Relaxed structures: SrY2F8

In SrY2F8, every F atom was replaced by H or Cl. Each began in the structure of SrY2F8, and the atoms and the lattice relaxed within its symmetry.

SrY2F8 (P4/mmm), relaxed in mBEEF (VASP):
{"group": "P4/mmm", "cell": {"a": 5.409, "c": 5.903}, "sites": [["F", "8r", 0.2445, 0.2445, 0.2857], ["Sr", "1a", 0, 0, 0], ["Y", "2e", 0, 0.5, 0.5]]}

SrY2F8 (P4/mmm), relaxed in vdW-DF-C09 (SIESTA):
{"group": "P4/mmm", "cell": {"a": 5.362, "c": 5.807}, "sites": [["F", "8r", 0.2464, 0.2464, 0.282], ["Sr", "1a", 0, 0, 0], ["Y", "2e", 0, 0.5, 0.5]]}

SrY2H8 (P4/mmm), unstable to distortion according to a learned potential, relaxed in PBEsol (VASP):
{"group": "P4/mmm", "cell": {"a": 5.216, "c": 5.791}, "sites": [["H", "8r", 0.2436, 0.2436, 0.2892], ["Sr", "1a", 0, 0, 0], ["Y", "2e", 0, 0.5, 0.5]]}

SrY2H8 (P4/mmm), unstable to distortion according to a learned potential, relaxed in mBEEF (VASP):
{"group": "P4/mmm", "cell": {"a": 5.329, "c": 5.884}, "sites": [["H", "8r", 0.2423, 0.2423, 0.2922], ["Sr", "1a", 0, 0, 0], ["Y", "2e", 0, 0.5, 0.5]]}

SrY2H8 (P4/mmm), unstable to distortion according to a learned potential, relaxed in HSE06 (VASP):
{"group": "P4/mmm", "cell": {"a": 5.276, "c": 5.839}, "sites": [["H", "8r", 0.2428, 0.2428, 0.2908], ["Sr", "1a", 0, 0, 0], ["Y", "2e", 0, 0.5, 0.5]]}

SrY2H8 (P4/mmm), unstable to distortion according to a learned potential, relaxed in vdW-DF-C09 (SIESTA):
{"group": "P4/mmm", "cell": {"a": 5.238, "c": 5.771}, "sites": [["H", "8r", 0.2449, 0.2449, 0.287], ["Sr", "1a", 0, 0, 0], ["Y", "2e", 0, 0.5, 0.5]]}

SrY2Cl8 (P4/mmm), unstable to distortion according to a learned potential, relaxed in PBEsol (VASP):
{"group": "P4/mmm", "cell": {"a": 6.499, "c": 6.82}, "sites": [["Cl", "8r", 0.2516, 0.2516, 0.2693], ["Sr", "1a", 0, 0, 0], ["Y", "2e", 0, 0.5, 0.5]]}

SrY2Cl8 (P4/mmm), unstable to distortion according to a learned potential, relaxed in mBEEF (VASP):
{"group": "P4/mmm", "cell": {"a": 6.615, "c": 6.951}, "sites": [["Cl", "8r", 0.251, 0.251, 0.271], ["Sr", "1a", 0, 0, 0], ["Y", "2e", 0, 0.5, 0.5]]}

SrY2Cl8 (P4/mmm), unstable to distortion according to a learned potential, relaxed in HSE06 (VASP):
{"group": "P4/mmm", "cell": {"a": 6.568, "c": 6.926}, "sites": [["Cl", "8r", 0.2508, 0.2508, 0.2714], ["Sr", "1a", 0, 0, 0], ["Y", "2e", 0, 0.5, 0.5]]}

SrY2Cl8 (P4/mmm), unstable to distortion according to a learned potential, relaxed in vdW-DF-C09 (SIESTA):
{"group": "P4/mmm", "cell": {"a": 6.495, "c": 6.753}, "sites": [["Cl", "8r", 0.2535, 0.2535, 0.2658], ["Sr", "1a", 0, 0, 0], ["Y", "2e", 0, 0.5, 0.5]]}
